Relaxed structures: CrPtTe2

Films of CrPtTe2 were cut with (10-10) or (11-20) faces. Each has the bulk's composition, and bare surfaces. The in-plane lattice was held at the bulk's, and all atoms relaxed.

The (10-10) surface of CrPtTe2 (P-3m1), 10.9 Å film, spin-polarized, relaxed in PBEsol (Quantum ESPRESSO):
12
Lattice="4.1827 0 0 0 5.5712 0 0 0 22.6594" pbc="T T F"
Te 0 5.042 6.289
Cr 2.091 3.505 7.493
Pt 2.091 0.692 7.555
Te 0 1.953 8.67
Te 2.091 4.329 10.14
Pt 0 0 11.33
Cr 0 2.786 11.33
Te 2.091 1.242 12.52
Te 0 3.619 13.989
Pt 2.091 4.879 15.104
Cr 2.091 2.066 15.167
Te 0 0.529 16.371

The (11-20) surface of CrPtTe2 (P-3m1), 8.4 Å film, spin-polarized, relaxed in PBEsol (Quantum ESPRESSO):
16
Lattice="5.5712 0 0 0 7.2446 0 0 0 19.274" pbc="T T F"
Te 1.334 1.396 6.378
Te 4.238 5.849 6.378
Pt 0 3.622 6.933
Cr 2.786 3.622 6.882
Cr 2.786 0 8.293
Pt 0 0 8.426
Te 4.09 2.356 8.79
Te 1.481 4.889 8.79
Te 1.481 1.267 10.484
Te 4.09 5.978 10.484
Pt 0 3.622 10.848
Cr 2.786 3.622 10.981
Pt 0 0 12.341
Cr 2.786 0 12.392
Te 4.238 2.227 12.896
Te 1.334 5.018 12.896
